Relaxed structures from a DFT study of Zr on Y's site in Y2O3 (Ia-3)

They can include metastable forms and reference structures, such as a clean host or a free molecule. Learned potentials proposed many of the starting structures, and made any amorphous part.

A periodic cell (O96Y63Zr, charge +1), relaxed in r2SCAN:
160
Lattice="-10.6087 -10.6087 0 -10.6087 0 -10.6087 0 -10.6087 -10.6087" pbc="T T T"
O -12.016 -11.928 -20.296
O -14.863 -14.411 -19.844
O -17.296 -16.958 -19.722
Y -13.601 -15.908 -18.566
Y -12.898 -10.621 -18.571
Y -15.916 -13.26 -18.222
Y -10.585 -7.956 -18.217
O -17.294 -14.868 -17.403
O -14.525 -11.647 -17.419
O -9.227 -9.571 -17.399
O -16.958 -19.723 -17.296
O -14.868 -17.403 -17.293
O -11.652 -12.104 -17.324
O -19.723 -17.296 -16.957
O -14.422 -14.534 -16.961
O -12.105 -9.235 -16.995
Y -13.261 -18.222 -15.916
Y -15.911 -15.911 -15.911
Y -18.567 -13.6 -15.908
Y -13.263 -12.92 -15.918
Y -10.607 -10.61 -15.912
Y -7.955 -8.303 -15.903
O -14.412 -19.845 -14.862
O -17.403 -17.294 -14.867
O -12.107 -14.54 -14.871
O -9.122 -11.988 -14.872
O -14.419 -9.233 -14.871
O -11.647 -17.419 -14.525
O -16.962 -14.422 -14.533
O -14.872 -12.107 -14.54
O -9.571 -9.119 -14.536
O -11.652 -6.8 -14.538
O -14.534 -16.962 -14.422
O -19.845 -14.863 -14.411
O -9.234 -14.872 -14.418
O -11.989 -11.654 -14.433
O -6.679 -9.566 -14.417
Y -15.908 -18.567 -13.6
Y -10.613 -13.263 -13.604
Y -18.222 -15.916 -13.26
Y -12.921 -15.918 -13.262
Y -13.604 -10.613 -13.263
Y -8.303 -10.609 -13.259
Y -3 -10.632 -13.261
Y -12.915 -5.313 -13.262
Y -10.621 -18.571 -12.897
Y -15.918 -13.263 -12.92
Y -5.314 -13.263 -12.914
Y -10.609 -7.957 -12.914
O -9.235 -16.995 -12.104
O -14.541 -14.872 -12.106
O -17.325 -11.652 -12.104
O -6.681 -11.646 -12.098
O -11.989 -9.566 -12.103
O -9.229 -6.345 -12.095
O -11.928 -20.295 -12.016
O -11.655 -14.434 -11.989
O -9.567 -12.103 -11.988
O -14.872 -9.122 -11.988
O -4.222 -9.112 -11.982
O -6.346 -6.799 -11.983
O -11.647 -3.817 -11.99
O -20.296 -12.016 -11.928
O -12.104 -17.325 -11.652
O -6.8 -14.538 -11.651
O -14.434 -11.989 -11.654
O -9.114 -9.229 -11.65
O -17.419 -14.525 -11.646
O -3.818 -11.99 -11.646
O -12.098 -6.681 -11.646
Y -7.957 -18.217 -10.584
Y -10.611 -15.912 -10.607
Y -13.263 -13.604 -10.612
Y -18.572 -12.898 -10.621
Y -7.958 -12.915 -10.608
Y -15.912 -10.607 -10.61
Y -10.609 -10.609 -10.608
Y -5.305 -10.61 -10.607
Y -13.26 -8.303 -10.609
Y -2.646 -8.32 -10.596
Y -7.955 -7.613 -10.605
Y -10.607 -5.305 -10.61
Y -5.304 -5.304 -10.608
Y -13.261 -3 -10.632
O -9.12 -14.537 -9.571
O -12.104 -11.989 -9.566
O -17.399 -9.227 -9.571
O -6.783 -9.228 -9.562
O -14.418 -6.679 -9.566
O -3.799 -6.692 -9.57
O -9.114 -3.892 -9.565
O -0.921 -9.201 -9.289
O -9.572 -17.399 -9.226
O -14.872 -14.419 -9.233
O -16.995 -12.105 -9.235
O -6.345 -12.096 -9.229
O -11.651 -9.114 -9.228
O -9.563 -6.783 -9.228
O -9.29 -0.921 -9.201
O -11.989 -14.872 -9.121
O -9.229 -11.651 -9.114
O -14.537 -9.571 -9.119
O -3.893 -9.566 -9.113
O -6.677 -6.346 -9.11
O -11.983 -4.222 -9.112
Y -10.609 -13.26 -8.302
Y -15.903 -7.955 -8.303
Y -5.299 -7.955 -8.297
Y -10.597 -2.646 -8.32
Y -8.303 -15.903 -7.954
Y -18.218 -10.585 -7.956
Y -12.915 -10.608 -7.957
Y -7.613 -10.605 -7.954
Y -8.297 -5.299 -7.954
Y -2.995 -5.302 -7.957
Y -10.605 -7.955 -7.613
Y -5.31 -2.65 -7.617
O -14.538 -11.652 -6.799
O -9.229 -9.563 -6.783
O -1.373 -6.354 -6.806
O -11.984 -6.345 -6.798
O -6.684 -4.256 -6.795
O -9.566 -14.418 -6.679
O -11.646 -12.098 -6.68
O -6.346 -9.111 -6.676
O -4.256 -6.795 -6.683
O -9.571 -3.798 -6.692
O -6.807 -1.373 -6.354
O -6.799 -11.984 -6.345
O -12.096 -9.229 -6.345
O -9.111 -6.677 -6.346
O -3.814 -3.924 -6.35
Y -13.263 -12.915 -5.313
Y -10.61 -10.607 -5.305
Y -5.304 -10.608 -5.304
Y -7.955 -8.297 -5.298
Y -2.651 -7.617 -5.309
Y -10.609 -5.304 -5.304
Y -5.306 -5.306 -5.306
Y 0 -5.305 -5.304
Y -7.957 -2.995 -5.301
Y -5.305 0 -5.304
O -6.795 -6.684 -4.255
O -1.494 -3.922 -4.26
O -9.112 -11.983 -4.222
O -9.566 -9.114 -3.892
O -6.35 -3.814 -3.923
O -4.26 -1.494 -3.921
O -11.99 -11.646 -3.817
O -6.693 -9.571 -3.798
O -3.924 -6.35 -3.814
Y -10.633 -13.261 -2.999
Y -5.302 -7.957 -2.995
Y -7.617 -5.309 -2.65
Y -8.32 -10.597 -2.645
O -3.922 -4.26 -1.493
O -6.355 -6.806 -1.372
O -9.201 -9.289 -0.921
Y -5.305 -5.304 0.001
Zr 0.001 0.001 0.001

A periodic cell (O96Y63Zr, charge -1), relaxed in r2SCAN:
160
Lattice="-10.6087 -10.6087 0 -10.6087 0 -10.6087 0 -10.6087 -10.6087" pbc="T T T"
Zr -21.046 -21.045 -21.046
O -12.019 -11.929 -20.185
O -14.858 -14.401 -19.837
O -17.307 -16.957 -19.704
Y -13.604 -15.902 -18.568
Y -12.92 -10.621 -18.567
Y -10.478 -8.066 -18.306
Y -15.916 -13.259 -18.217
O -17.291 -14.855 -17.396
O -14.538 -11.656 -17.407
O -16.958 -19.703 -17.307
O -14.856 -17.395 -17.291
O -11.658 -12.114 -17.281
O -9.207 -9.627 -17.262
O -19.704 -17.306 -16.958
O -14.422 -14.533 -16.953
O -12.082 -9.242 -16.985
Y -13.26 -18.216 -15.916
Y -15.918 -15.917 -15.918
Y -18.568 -13.603 -15.904
Y -13.262 -12.92 -15.909
Y -10.615 -10.613 -15.883
Y -7.953 -8.311 -15.897
O -14.401 -19.836 -14.857
O -17.396 -17.29 -14.856
O -12.099 -14.538 -14.874
O -14.402 -9.228 -14.882
O -9.116 -11.994 -14.841
O -11.657 -17.406 -14.538
O -16.953 -14.422 -14.535
O -14.874 -12.098 -14.539
O -9.568 -9.117 -14.492
O -11.642 -6.796 -14.531
O -14.534 -16.952 -14.423
O -19.837 -14.857 -14.401
O -9.229 -14.882 -14.402
O -11.994 -11.67 -14.401
O -6.674 -9.566 -14.411
Y -15.903 -18.567 -13.604
Y -10.604 -13.264 -13.599
Y -18.217 -15.915 -13.26
Y -12.921 -15.908 -13.262
Y -13.598 -10.604 -13.265
Y -8.299 -10.605 -13.251
Y -12.91 -5.295 -13.261
Y -2.958 -10.604 -13.231
Y -10.622 -18.566 -12.92
Y -15.908 -13.261 -12.921
Y -5.296 -13.259 -12.91
Y -10.601 -7.949 -12.905
O -9.243 -16.984 -12.082
O -14.539 -14.873 -12.099
O -17.281 -11.658 -12.115
O -6.675 -11.646 -12.096
O -11.976 -9.562 -12.1
O -9.223 -6.342 -12.091
O -11.929 -20.183 -12.019
O -11.67 -14.4 -11.995
O -9.563 -12.099 -11.976
O -14.84 -9.115 -11.995
O -4.246 -9.114 -11.985
O -6.338 -6.801 -11.978
O -11.636 -3.807 -11.974
O -20.184 -12.018 -11.93
O -12.115 -17.28 -11.659
O -17.407 -14.537 -11.657
O -14.4 -11.994 -11.671
O -6.797 -14.53 -11.643
O -3.807 -11.973 -11.637
O -9.106 -9.225 -11.633
O -12.096 -6.674 -11.647
Y -10.613 -15.882 -10.616
Y -13.265 -13.597 -10.604
Y -18.567 -12.919 -10.622
Y -7.95 -12.903 -10.601
Y -15.883 -10.615 -10.614
Y -10.603 -10.602 -10.603
Y -5.304 -10.599 -10.604
Y -13.25 -8.298 -10.606
Y -2.653 -8.302 -10.608
Y -7.95 -7.604 -10.601
Y -10.604 -5.303 -10.6
Y -5.3 -5.297 -10.599
Y -13.231 -2.958 -10.605
Y -8.067 -18.306 -10.478
O -9.118 -14.491 -9.568
O -12.1 -11.975 -9.563
O -17.261 -9.206 -9.628
O -6.795 -9.221 -9.561
O -14.41 -6.673 -9.568
O -3.809 -6.673 -9.559
O -9.105 -3.938 -9.565
O -1.092 -9.161 -9.264
O -9.627 -17.26 -9.207
O -14.882 -14.401 -9.23
O -16.985 -12.081 -9.244
O -6.343 -12.089 -9.223
O -11.632 -9.105 -9.226
O -9.56 -6.794 -9.222
O -9.263 -1.091 -9.162
O -11.995 -14.839 -9.116
O -9.226 -11.632 -9.106
O -14.491 -9.567 -9.118
O -3.939 -9.563 -9.105
O -6.68 -6.341 -9.107
O -11.985 -4.246 -9.115
Y -10.606 -13.249 -8.299
Y -15.897 -7.952 -8.312
Y -5.297 -7.946 -8.295
Y -10.608 -2.652 -8.304
Y -18.306 -10.477 -8.067
Y -8.312 -15.896 -7.954
Y -12.904 -10.6 -7.951
Y -7.605 -10.6 -7.95
Y -8.294 -5.296 -7.947
Y -2.982 -5.297 -7.946
Y -10.601 -7.949 -7.605
Y -5.333 -2.62 -7.613
O -14.531 -11.642 -6.798
O -9.222 -9.559 -6.795
O -11.978 -6.337 -6.802
O -1.368 -6.338 -6.805
O -6.68 -4.256 -6.791
O -9.568 -14.41 -6.674
O -11.647 -12.095 -6.675
O -6.342 -9.106 -6.68
O -4.257 -6.79 -6.68
O -9.558 -3.809 -6.675
O -6.802 -11.977 -6.338
O -12.09 -9.222 -6.343
O -9.107 -6.679 -6.342
O -3.812 -3.91 -6.342
O -6.805 -1.367 -6.34
Y -13.26 -12.909 -5.297
Y -10.6 -10.603 -5.304
Y -5.298 -10.598 -5.301
Y -7.947 -8.293 -5.297
Y -2.62 -7.611 -5.333
Y -10.599 -5.299 -5.298
Y -5.295 -5.294 -5.295
Y -0.001 -5.319 -5.319
Y -7.945 -2.982 -5.298
Y -5.318 0 -5.32
O -6.791 -6.679 -4.257
O -9.115 -11.984 -4.247
O -1.483 -3.911 -4.248
O -9.564 -9.104 -3.939
O -6.341 -3.811 -3.912
O -4.247 -1.482 -3.912
O -11.974 -11.636 -3.808
O -6.674 -9.557 -3.81
O -3.911 -6.341 -3.813
Y -10.605 -13.23 -2.959
Y -5.297 -7.944 -2.982
Y -8.303 -10.607 -2.653
Y -7.612 -5.332 -2.62
O -3.911 -4.247 -1.484
O -6.34 -6.804 -1.368
O -9.161 -9.263 -1.093
Y -5.319 -5.318 -0.001

A periodic cell (O48Y31Zr, charge +1), relaxed in HSE06:
80
Lattice="0 0 -10.6087 0 10.6087 0 10.6087 0 0" pbc="T T T"
Y 7.957 2.287 -10.6
Y 2.657 3.004 -10.588
O 9.205 9.29 -9.686
O 3.829 1.386 -9.569
O 6.809 3.919 -9.57
O 1.487 6.718 -9.57
O 9.688 1.397 -9.294
O 1.043 3.831 -9.226
O 6.352 6.806 -9.24
O 4.219 9.123 -9.236
O 1.318 9.69 -9.21
O 6.718 1.041 -9.124
O 3.921 4.258 -9.117
O 9.23 6.389 -9.124
Y 5.316 2.656 -8.305
Y 0.011 7.959 -8.325
Y 3.004 0.027 -7.953
Y 2.305 5.319 -7.953
Y 7.612 5.315 -7.959
Y 8.319 10.599 -7.96
Y 0.023 2.658 -7.608
Y 5.289 7.956 -7.616
O 1.383 1.043 -6.779
O 9.236 4.258 -6.808
O 3.918 6.354 -6.79
O 6.688 9.565 -6.815
O 4.258 1.495 -6.688
O 6.352 3.82 -6.693
O 1.04 6.811 -6.692
O 9.566 9.12 -6.721
O 9.121 1.376 -6.39
O 1.493 3.921 -6.353
O 6.787 6.69 -6.359
O 3.8 9.236 -6.354
Y 5.303 0.001 -5.31
Y 2.658 2.306 -5.292
Y 7.954 2.996 -5.32
Y 0 5.304 -5.306
Y 5.304 5.305 -5.306
Y 2.651 7.611 -5.294
Y 7.948 8.302 -5.319
Y 10.607 10.608 -5.306
O 6.805 1.37 -4.259
O 3.82 3.919 -4.257
O 9.116 6.686 -4.263
O 1.486 9.231 -4.223
O 1.04 1.486 -3.893
O 9.566 3.797 -3.922
O 4.253 6.788 -3.921
O 6.346 9.117 -3.926
O 3.919 1.039 -3.801
O 6.688 4.252 -3.822
O 1.369 6.352 -3.804
O 9.223 9.566 -3.835
Y 5.314 2.651 -2.998
Y 10.58 7.953 -3.003
Y 2.286 0.011 -2.651
Y 2.994 5.292 -2.655
Y 8.299 5.292 -2.663
Y 7.606 10.58 -2.658
Y 10.597 2.65 -2.292
Y 5.292 7.949 -2.309
O 1.374 4.221 -1.49
O 6.684 6.347 -1.495
O 3.89 9.566 -1.49
O 9.289 0.922 -1.402
O 6.388 1.488 -1.38
O 4.257 3.804 -1.375
O 9.565 6.774 -1.388
O 0.923 9.208 -1.322
O 9.12 3.89 -1.045
O 3.797 6.69 -1.044
O 6.774 9.224 -1.044
O 1.397 1.317 -0.922
Y 5.302 0.003 -0.003
Y -0.001 5.304 -0.001
Y 5.302 5.305 -0.001
Y 7.953 7.607 -0.031
Y 2.648 8.32 -0.014
Zr 10.607 10.606 -0.003

A periodic cell (O48Y31Zr, net moment 1 μB), relaxed in HSE06:
80
Lattice="0 0 -10.6087 0 10.6087 0 10.6087 0 0" pbc="T T T"
Y 2.608 2.961 -10.567
Zr 0.092 0.09 -10.524
O 3.87 1.383 -9.599
O 6.798 3.922 -9.574
O 1.487 6.693 -9.58
O 9.204 9.291 -9.623
O 9.563 1.44 -9.272
O 1.017 3.867 -9.232
O 6.349 6.808 -9.245
O 4.229 9.123 -9.245
O 1.344 9.561 -9.175
O 6.695 1.034 -9.129
O 3.912 4.25 -9.121
O 9.222 6.376 -9.135
Y 5.311 2.651 -8.318
Y 0 7.954 -8.326
Y 2.963 0.048 -8.008
Y 2.299 5.309 -7.964
Y 7.612 5.31 -7.967
Y 8.306 10.593 -7.972
Y 0.049 2.607 -7.654
Y 5.285 7.963 -7.623
O 9.238 4.25 -6.823
O 3.919 6.352 -6.8
O 6.679 9.559 -6.811
O 1.384 1.016 -6.747
O 4.252 1.493 -6.705
O 6.354 3.815 -6.697
O 1.043 6.796 -6.693
O 9.558 9.11 -6.703
O 9.125 1.369 -6.387
O 1.495 3.91 -6.365
O 6.788 6.684 -6.359
O 3.793 9.237 -6.365
Y 2.652 2.297 -5.305
Y 7.965 2.992 -5.332
Y 5.301 5.299 -5.316
Y 10.606 5.296 -5.32
Y 2.649 7.61 -5.305
Y 7.951 8.298 -5.317
Y 5.297 10.605 -5.319
Y 10.604 10.602 -5.309
O 6.81 1.37 -4.268
O 3.817 3.917 -4.263
O 9.12 6.686 -4.264
O 1.482 9.22 -4.239
O 1.036 1.485 -3.921
O 9.562 3.804 -3.938
O 4.257 6.786 -3.931
O 6.353 9.118 -3.928
O 3.924 1.04 -3.818
O 6.686 4.256 -3.828
O 1.372 6.347 -3.806
O 9.226 9.559 -3.824
Y 5.312 2.647 -3.005
Y 10.597 7.969 -2.985
Y 2.994 5.282 -2.652
Y 8.299 5.298 -2.666
Y 2.29 10.607 -2.66
Y 7.632 10.595 -2.646
Y 10.595 2.642 -2.311
Y 5.3 7.949 -2.317
O 1.371 4.227 -1.492
O 6.688 6.351 -1.496
O 3.914 9.556 -1.505
O 9.293 0.992 -1.411
O 6.378 1.48 -1.395
O 4.251 3.791 -1.378
O 9.561 6.79 -1.391
O 0.994 9.203 -1.323
O 1.441 1.342 -1.053
O 9.111 3.912 -1.059
O 3.805 6.677 -1.055
O 6.793 9.224 -1.056
Y 7.956 2.288 -0.007
Y 5.298 5.294 -0.01
Y 10.604 5.306 -0.013
Y 7.971 7.63 -0.019
Y 2.644 8.304 -0.022
Y 5.309 10.602 -0.013

A periodic cell (O48Y31Zr, charge -1), relaxed in HSE06:
80
Lattice="0 0 -10.6087 0 10.6087 0 10.6087 0 0" pbc="T T T"
Y 5.288 5.289 -10.607
Y 7.976 7.648 -10.606
Y 2.535 2.909 -10.465
Zr 0.178 0.178 -10.43
O 3.961 1.407 -9.631
O 6.802 3.936 -9.562
O 1.493 6.713 -9.57
O 9.204 9.297 -9.577
O 9.527 1.448 -9.264
O 0.978 3.961 -9.202
O 6.345 6.826 -9.231
O 4.228 9.147 -9.238
O 1.345 9.528 -9.161
O 6.712 1.039 -9.116
O 3.904 4.256 -9.096
O 9.218 6.391 -9.125
Y 5.322 2.66 -8.314
Y 10.606 7.963 -8.311
Y 2.909 0.144 -8.073
Y 7.619 5.32 -7.952
Y 8.309 10.598 -7.957
Y 2.294 5.322 -7.95
Y 0.144 2.535 -7.7
Y 5.269 7.988 -7.608
O 9.234 4.281 -6.805
O 3.922 6.361 -6.783
O 6.681 9.566 -6.798
O 4.256 1.513 -6.705
O 6.361 3.826 -6.686
O 1.046 6.802 -6.673
O 9.558 9.109 -6.673
O 1.407 0.978 -6.648
O 9.146 1.371 -6.381
O 1.512 3.904 -6.353
O 6.786 6.696 -6.343
O 3.803 9.235 -6.329
Y 5.288 0.002 -5.321
Y 2.659 2.294 -5.287
Y 7.987 3.001 -5.34
Y 0.002 5.288 -5.32
Y 5.304 5.304 -5.305
Y 2.657 7.619 -5.289
Y 7.952 8.301 -5.298
Y 10.604 10.606 -5.277
O 6.825 1.377 -4.264
O 9.126 6.69 -4.253
O 3.825 3.923 -4.248
O 1.483 9.218 -4.218
O 1.039 1.493 -3.896
O 9.566 3.811 -3.927
O 4.265 6.786 -3.913
O 6.356 9.127 -3.919
O 3.935 1.047 -3.807
O 6.696 4.266 -3.823
O 1.377 6.345 -3.783
O 9.229 9.554 -3.795
Y 5.32 2.657 -2.99
Y 0.003 7.976 -2.961
Y 8.301 5.311 -2.656
Y 7.648 0.003 -2.633
Y 3 5.269 -2.621
Y 2.298 10.607 -2.646
Y 10.597 2.652 -2.3
Y 5.31 7.953 -2.308
O 1.371 4.228 -1.462
O 6.69 6.356 -1.482
O 3.935 9.559 -1.5
O 9.297 1.031 -1.405
O 6.391 1.484 -1.391
O 4.28 3.804 -1.374
O 9.554 6.814 -1.38
O 1.031 9.204 -1.312
O 1.448 1.345 -1.081
O 9.108 3.936 -1.05
O 6.814 9.229 -1.055
O 3.81 6.682 -1.043
Y 7.963 2.298 -0.002
Y 10.606 5.331 -0.004
Y 2.651 8.309 -0.011
Y 5.331 10.605 -0.003

A periodic cell (O48Y31Zr, net moment 1 μB), relaxed in HSE06:
80
Lattice="0 0 -10.6087 0 10.6087 0 10.6087 0 0" pbc="T T T"
Zr 0.007 0.008 -10.603
Y 2.624 2.971 -10.595
O 3.825 1.377 -9.58
O 6.795 3.927 -9.565
O 1.491 6.684 -9.567
O 9.175 9.273 -9.574
O 9.563 1.438 -9.273
O 1.03 3.827 -9.234
O 6.354 6.809 -9.24
O 4.239 9.121 -9.232
O 1.338 9.565 -9.174
O 6.684 1.044 -9.119
O 3.913 4.254 -9.127
O 9.226 6.368 -9.126
Y 5.299 2.653 -8.309
Y 0.002 7.956 -8.31
Y 2.97 0.016 -7.988
Y 2.302 5.3 -7.957
Y 7.609 5.312 -7.962
Y 8.305 10.603 -7.96
Y 0.016 2.624 -7.641
Y 5.295 7.959 -7.614
O 1.377 1.031 -6.785
O 9.234 4.252 -6.814
O 3.921 6.348 -6.798
O 6.679 9.562 -6.8
O 4.253 1.486 -6.697
O 6.347 3.814 -6.691
O 1.045 6.796 -6.685
O 9.562 9.115 -6.689
O 9.119 1.38 -6.371
O 1.485 3.915 -6.357
O 6.792 6.686 -6.352
O 3.797 9.235 -6.36
Y 5.302 -0.001 -5.308
Y 10.606 -0.001 -5.308
Y 2.653 2.303 -5.311
Y 7.957 2.999 -5.316
Y 5.303 5.304 -5.307
Y 10.607 5.304 -5.308
Y 2.649 7.61 -5.3
Y 7.952 8.304 -5.305
O 6.807 1.373 -4.256
O 3.813 3.922 -4.263
O 9.121 6.692 -4.259
O 1.485 9.228 -4.245
O 1.043 1.492 -3.927
O 9.561 3.812 -3.93
O 4.258 6.793 -3.926
O 6.352 9.122 -3.92
O 3.925 1.046 -3.816
O 6.684 4.259 -3.818
O 1.372 6.355 -3.802
O 9.229 9.575 -3.828
Y 5.309 2.649 -3.002
Y 10.592 7.982 -2.976
Y 2.3 0.002 -2.656
Y 2.997 5.295 -2.653
Y 8.303 5.308 -2.659
Y 7.634 10.594 -2.63
Y 10.602 2.651 -2.306
Y 5.306 7.954 -2.307
O 1.378 4.24 -1.49
O 6.692 6.354 -1.489
O 3.922 9.563 -1.497
O 9.269 1.039 -1.438
O 6.365 1.487 -1.384
O 4.25 3.798 -1.376
O 9.573 6.784 -1.382
O 1.037 9.173 -1.341
O 3.81 6.681 -1.05
O 1.434 1.337 -1.045
O 9.114 3.924 -1.049
O 6.783 9.231 -1.036
Y 5.302 0 -0.004
Y 7.955 2.301 0
Y 5.302 5.303 -0.004
Y 10.607 5.304 -0.004
Y 7.98 7.636 -0.019
Y 2.649 8.306 -0.009

A periodic cell (O48Y31Zr, charge +1), relaxed in DD-RSH-CAM:
80
Lattice="0 0 -10.6087 0 10.6087 0 10.6087 0 0" pbc="T T T"
Y 7.959 2.28 -10.604
Y 2.653 3.006 -10.58
O 9.218 9.288 -9.692
O 3.843 1.39 -9.566
O 6.803 3.912 -9.568
O 1.479 6.723 -9.566
O 9.688 1.39 -9.292
O 1.044 3.844 -9.22
O 6.354 6.797 -9.237
O 4.216 9.129 -9.23
O 1.318 9.689 -9.221
O 6.722 1.046 -9.13
O 3.919 4.258 -9.126
O 9.227 6.391 -9.132
Y 5.316 2.661 -8.306
Y 0.006 7.961 -8.33
Y 3.004 0.03 -7.957
Y 2.304 5.317 -7.951
Y 7.608 5.314 -7.959
Y 8.327 10.598 -7.964
Y 0.03 2.654 -7.605
Y 5.294 7.957 -7.612
O 1.39 1.045 -6.767
O 9.233 4.252 -6.801
O 3.915 6.359 -6.785
O 6.694 9.567 -6.806
O 4.257 1.485 -6.691
O 6.358 3.826 -6.694
O 1.042 6.804 -6.698
O 9.562 9.128 -6.725
O 9.128 1.38 -6.395
O 1.484 3.92 -6.353
O 6.78 6.691 -6.361
O 3.809 9.235 -6.359
Y 5.303 -0.001 -5.305
Y 10.607 0 -5.306
Y 2.659 2.305 -5.294
Y 7.956 2.999 -5.316
Y 5.302 5.303 -5.308
Y 10.606 5.305 -5.307
Y 2.651 7.61 -5.297
Y 7.947 8.303 -5.322
O 6.797 1.374 -4.256
O 3.825 3.916 -4.252
O 9.12 6.689 -4.259
O 1.478 9.228 -4.22
O 1.044 1.481 -3.887
O 9.566 3.804 -3.915
O 4.249 6.781 -3.92
O 6.351 9.121 -3.922
O 3.912 1.043 -3.807
O 6.691 4.25 -3.83
O 1.373 6.355 -3.814
O 9.216 9.562 -3.845
Y 5.314 2.652 -3.002
Y 10.579 7.953 -3.009
Y 2.279 0.007 -2.651
Y 2.999 5.295 -2.654
Y 8.302 5.29 -2.663
Y 7.601 10.579 -2.658
Y 10.598 2.648 -2.283
Y 5.288 7.948 -2.308
O 1.38 4.217 -1.482
O 6.688 6.352 -1.49
O 3.885 9.564 -1.483
O 9.287 0.918 -1.393
O 6.389 1.479 -1.383
O 4.251 3.81 -1.377
O 9.561 6.767 -1.394
O 0.918 9.218 -1.323
O 9.127 3.885 -1.047
O 3.803 6.695 -1.044
O 6.766 9.217 -1.049
O 1.389 1.319 -0.922
Zr 0 0.002 -0.001
Y 5.304 5.304 -0.003
Y 10.608 5.304 -0.004
Y 7.952 7.601 -0.031
Y 2.647 8.329 -0.012
Y 5.304 10.607 -0.002

A periodic cell (O48Y31Zr, net moment 1 μB), relaxed in DD-RSH-CAM:
80
Lattice="0 0 -10.6087 0 10.6087 0 10.6087 0 0" pbc="T T T"
Y 2.612 2.964 -10.574
Zr 0.087 0.085 -10.529
O 3.869 1.384 -9.593
O 6.791 3.918 -9.57
O 1.48 6.695 -9.576
O 9.21 9.288 -9.613
O 9.56 1.431 -9.271
O 1.023 3.867 -9.23
O 6.352 6.8 -9.241
O 4.226 9.129 -9.24
O 1.346 9.558 -9.183
O 6.697 1.038 -9.135
O 3.908 4.246 -9.131
O 9.219 6.377 -9.142
Y 5.309 2.651 -8.32
Y -0.001 7.955 -8.33
Y 2.966 0.041 -8.005
Y 2.296 5.307 -7.964
Y 7.607 5.311 -7.967
Y 8.308 10.595 -7.972
Y 0.042 2.61 -7.65
Y 5.287 7.962 -7.619
O 9.232 4.25 -6.813
O 3.916 6.354 -6.793
O 6.683 9.557 -6.803
O 1.386 1.022 -6.748
O 4.248 1.484 -6.708
O 6.356 3.821 -6.7
O 1.046 6.789 -6.697
O 9.556 9.118 -6.706
O 9.13 1.375 -6.39
O 1.486 3.906 -6.368
O 6.781 6.688 -6.361
O 3.803 9.23 -6.366
Y 2.652 2.294 -5.308
Y 7.964 2.997 -5.329
Y 5.302 5.299 -5.315
Y 10.606 5.298 -5.32
Y 2.649 7.606 -5.305
Y 7.952 8.302 -5.317
Y 5.297 10.604 -5.317
Y 10.604 10.604 -5.31
O 6.802 1.374 -4.265
O 3.823 3.914 -4.26
O 9.126 6.691 -4.26
O 1.475 9.217 -4.238
O 1.04 1.479 -3.919
O 9.56 3.812 -3.934
O 4.255 6.779 -3.928
O 6.357 9.124 -3.924
O 3.92 1.044 -3.826
O 6.689 4.254 -3.835
O 1.376 6.35 -3.814
O 9.223 9.559 -3.832
Y 5.312 2.647 -3.009
Y 10.596 7.97 -2.988
Y 2.998 5.285 -2.653
Y 8.303 5.298 -2.665
Y 2.286 10.606 -2.66
Y 7.628 10.595 -2.646
Y 10.596 2.643 -2.308
Y 5.3 7.949 -2.313
O 1.376 4.224 -1.486
O 6.693 6.355 -1.49
O 3.911 9.554 -1.497
O 9.29 1.001 -1.406
O 6.38 1.472 -1.397
O 4.251 3.801 -1.385
O 9.56 6.783 -1.394
O 1.003 9.208 -1.327
O 1.433 1.344 -1.056
O 9.12 3.909 -1.061
O 3.814 6.681 -1.057
O 6.785 9.221 -1.057
Y 7.957 2.284 -0.008
Y 5.3 5.295 -0.011
Y 10.606 5.305 -0.012
Y 7.972 7.626 -0.02
Y 2.645 8.306 -0.02
Y 5.308 10.602 -0.01

A periodic cell (O48Y31Zr, charge -1), relaxed in DD-RSH-CAM:
80
Lattice="0 0 -10.6087 0 10.6087 0 10.6087 0 0" pbc="T T T"
Y 7.977 7.644 -10.607
Y 2.536 2.906 -10.466
Zr 0.178 0.179 -10.43
O 3.966 1.408 -9.626
O 6.795 3.931 -9.558
O 1.486 6.716 -9.566
O 9.209 9.295 -9.569
O 9.524 1.437 -9.265
O 0.983 3.966 -9.201
O 6.348 6.818 -9.228
O 4.223 9.153 -9.233
O 1.343 9.525 -9.172
O 6.715 1.043 -9.122
O 3.901 4.252 -9.105
O 9.215 6.393 -9.133
Y 5.32 2.659 -8.316
Y 10.605 7.964 -8.315
Y 2.906 0.143 -8.073
Y 2.293 5.32 -7.951
Y 7.614 5.322 -7.951
Y 8.31 10.599 -7.957
Y 0.143 2.536 -7.703
Y 5.27 7.989 -7.604
O 9.226 4.285 -6.793
O 3.92 6.364 -6.776
O 6.684 9.565 -6.79
O 4.251 1.504 -6.708
O 6.363 3.833 -6.689
O 1.05 6.795 -6.678
O 9.556 9.117 -6.677
O 1.407 0.983 -6.643
O 9.152 1.376 -6.385
O 1.504 3.901 -6.357
O 6.779 6.701 -6.345
O 3.815 9.226 -6.325
Y 5.287 0.001 -5.319
Y 10.605 0 -5.279
Y 2.658 2.292 -5.289
Y 7.988 3.005 -5.338
Y 0.001 5.29 -5.321
Y 5.305 5.305 -5.304
Y 2.657 7.614 -5.288
Y 7.953 8.306 -5.299
O 6.818 1.381 -4.261
O 3.832 3.92 -4.245
O 9.132 6.695 -4.249
O 1.476 9.215 -4.216
O 1.042 1.486 -3.893
O 9.565 3.82 -3.924
O 4.264 6.78 -3.909
O 6.36 9.132 -3.914
O 3.931 1.051 -3.814
O 6.7 4.264 -3.829
O 1.381 6.348 -3.791
O 9.226 9.554 -3.802
Y 5.321 2.657 -2.995
Y 0.001 7.977 -2.965
Y 8.305 5.31 -2.656
Y 7.644 0.002 -2.632
Y 3.005 5.271 -2.621
Y 2.293 10.606 -2.645
Y 10.598 2.652 -2.298
Y 5.31 7.953 -2.303
O 1.375 4.223 -1.456
O 6.695 6.36 -1.477
O 3.932 9.556 -1.492
O 9.295 1.039 -1.399
O 6.394 1.476 -1.394
O 4.284 3.816 -1.383
O 9.554 6.807 -1.383
O 1.039 9.21 -1.314
O 1.436 1.343 -1.084
O 9.117 3.932 -1.053
O 6.807 9.226 -1.055
O 3.819 6.685 -1.044
Y 7.964 2.294 -0.003
Y 0 5.33 -0.003
Y 5.29 5.288 0.001
Y 2.651 8.311 -0.01
Y 5.33 10.606 0
